Relaxed structures: Ta2WTiSi4

In Ta2WTiSi4, one Ta atom in 8 (next to 6 Si, 2 Ta and 4 W) was replaced by Sc, Nb or Mo. All runs used one cell of 32 atoms, in which the atoms and the lattice relaxed.

Ta2WTiSi4 (Pmm2), relaxed in PBE (VASP):
{"group": "Pmm2", "cell": {"a": 3.034, "b": 8.006, "c": 5.108}, "sites": [["Si", "2g", 0, 0.25, 0.6332], ["Si", "2h", 0.5, 0.2444, 0.1295], ["Ta", "1b", 0, 0.5, 0.9706], ["Ta", "1c", 0.5, 0, 0.4701], ["Ti", "1d", 0.5, 0.5, 0.4696], ["W", "1a", 0, 0, 0.9702]]}

Sc substituting for Ta (next to 6 Si, 2 Ta and 4 W) in Ta2WTiSi4 (Pmm2), 1 in 8, relaxed in PBE (VASP):
{"group": "Amm2", "cell": {"a": 8.104, "b": 12.221, "c": 10.05}, "sites": [["Sc", "2a", 0, 0, 0.8833], ["Si", "4c", 0.2427, 0, 0.571], ["Si", "4c", 0.2464, 0, 0.0587], ["Si", "8f", 0.2446, 0.2458, 0.0594], ["Si", "8f", 0.2502, 0.1223, 0.3099], ["Si", "8f", 0.2535, 0.1291, 0.8082], ["Ta", "2a", 0, 0, 0.3936], ["Ta", "4d", 0, 0.2488, 0.3876], ["Ta", "4e", 0.5, 0.1233, 0.139], ["Ta", "4e", 0.5, 0.1271, 0.6379], ["Ti", "2b", 0.5, 0, 0.3933], ["Ti", "2b", 0.5, 0, 0.8868], ["Ti", "4e", 0.5, 0.2473, 0.3892], ["W", "4d", 0, 0.1236, 0.1399], ["W", "4d", 0, 0.1281, 0.6375]]}

Sc substituting for Ta (next to 6 Si, 2 Ta and 4 W) in Ta2WTiSi4 (Pmm2), 1 in 8, relaxed in r2SCAN (VASP):
{"group": "Amm2", "cell": {"a": 8.056, "b": 12.221, "c": 9.986}, "sites": [["Sc", "2a", 0, 0, 0.8819], ["Si", "4c", 0.2421, 0, 0.5746], ["Si", "4c", 0.246, 0, 0.0588], ["Si", "8f", 0.2441, 0.2447, 0.0593], ["Si", "8f", 0.2497, 0.1215, 0.3099], ["Si", "8f", 0.2536, 0.1302, 0.8077], ["Ta", "2a", 0, 0, 0.3951], ["Ta", "4d", 0, 0.2485, 0.3869], ["Ta", "4e", 0.5, 0.1228, 0.1386], ["Ta", "4e", 0.5, 0.1278, 0.6376], ["Ti", "2b", 0.5, 0, 0.394], ["Ti", "2b", 0.5, 0, 0.8856], ["Ti", "4e", 0.5, 0.2467, 0.3889], ["W", "4d", 0, 0.1232, 0.1396], ["W", "4d", 0, 0.1288, 0.6368]]}

Nb substituting for Ta (next to 6 Si, 2 Ta and 4 W) in Ta2WTiSi4 (Pmm2), 1 in 8, relaxed in PBE (VASP):
{"group": "Amm2", "cell": {"a": 7.992, "b": 12.035, "c": 10.332}, "sites": [["Nb", "2a", 0, 0, 0.8908], ["Si", "4c", 0.2433, 0, 0.0594], ["Si", "4c", 0.2441, 0, 0.5602], ["Si", "8f", 0.2441, 0.2492, 0.0593], ["Si", "8f", 0.2489, 0.1243, 0.8071], ["Si", "8f", 0.2497, 0.1251, 0.308], ["Ta", "2a", 0, 0, 0.3909], ["Ta", "4d", 0, 0.2496, 0.8904], ["Ta", "4e", 0.5, 0.1247, 0.1408], ["Ta", "4e", 0.5, 0.1254, 0.6405], ["Ti", "2b", 0.5, 0, 0.3914], ["Ti", "2b", 0.5, 0, 0.8909], ["Ti", "4e", 0.5, 0.2497, 0.8908], ["W", "4d", 0, 0.125, 0.1413], ["W", "4d", 0, 0.1254, 0.6397]]}

Nb substituting for Ta (next to 6 Si, 2 Ta and 4 W) in Ta2WTiSi4 (Pmm2), 1 in 8, relaxed in r2SCAN (VASP):
{"group": "Amm2", "cell": {"a": 7.924, "b": 12.035, "c": 10.303}, "sites": [["Nb", "2a", 0, 0, 0.8907], ["Si", "4c", 0.2426, 0, 0.0597], ["Si", "4c", 0.2433, 0, 0.5608], ["Si", "8f", 0.2433, 0.2491, 0.0596], ["Si", "8f", 0.2488, 0.1245, 0.8068], ["Si", "8f", 0.2494, 0.125, 0.3078], ["Ta", "2a", 0, 0, 0.391], ["Ta", "4d", 0, 0.2496, 0.8903], ["Ta", "4e", 0.5, 0.1247, 0.1407], ["Ta", "4e", 0.5, 0.1255, 0.6403], ["Ti", "2b", 0.5, 0, 0.3916], ["Ti", "2b", 0.5, 0, 0.8909], ["Ti", "4e", 0.5, 0.2498, 0.8908], ["W", "4d", 0, 0.125, 0.1412], ["W", "4d", 0, 0.1255, 0.6395]]}

Mo substituting for Ta (next to 6 Si, 2 Ta and 4 W) in Ta2WTiSi4 (Pmm2), 1 in 8, relaxed in PBE (VASP):
{"group": "Amm2", "cell": {"a": 7.936, "b": 12.013, "c": 10.372}, "sites": [["Mo", "2a", 0, 0, 0.8915], ["Si", "4c", 0.2396, 0, 0.0564], ["Si", "4c", 0.2451, 0, 0.5578], ["Si", "8f", 0.2445, 0.2498, 0.5596], ["Si", "8f", 0.2456, 0.1214, 0.808], ["Si", "8f", 0.2493, 0.1265, 0.3081], ["Ta", "2a", 0, 0, 0.3897], ["Ta", "4d", 0, 0.247, 0.8912], ["Ta", "4e", 0.5, 0.1245, 0.1408], ["Ta", "4e", 0.5, 0.1251, 0.6416], ["Ti", "2b", 0.5, 0, 0.3906], ["Ti", "2b", 0.5, 0, 0.8916], ["Ti", "4e", 0.5, 0.2483, 0.8911], ["W", "4d", 0, 0.1244, 0.6407], ["W", "4d", 0, 0.1251, 0.1413]]}

Mo substituting for Ta (next to 6 Si, 2 Ta and 4 W) in Ta2WTiSi4 (Pmm2), 1 in 8, relaxed in r2SCAN (VASP):
{"group": "Amm2", "cell": {"a": 7.869, "b": 11.999, "c": 10.348}, "sites": [["Mo", "2a", 0, 0, 0.8915], ["Si", "4c", 0.2387, 0, 0.0566], ["Si", "4c", 0.2444, 0, 0.5579], ["Si", "8f", 0.2438, 0.2499, 0.56], ["Si", "8f", 0.2452, 0.1212, 0.8075], ["Si", "8f", 0.249, 0.1267, 0.308], ["Ta", "2a", 0, 0, 0.3895], ["Ta", "4d", 0, 0.2467, 0.8913], ["Ta", "4e", 0.5, 0.1245, 0.1408], ["Ta", "4e", 0.5, 0.125, 0.6415], ["Ti", "2b", 0.5, 0, 0.3906], ["Ti", "2b", 0.5, 0, 0.8918], ["Ti", "4e", 0.5, 0.2482, 0.8912], ["W", "4d", 0, 0.1244, 0.6402], ["W", "4d", 0, 0.1252, 0.1416]]}
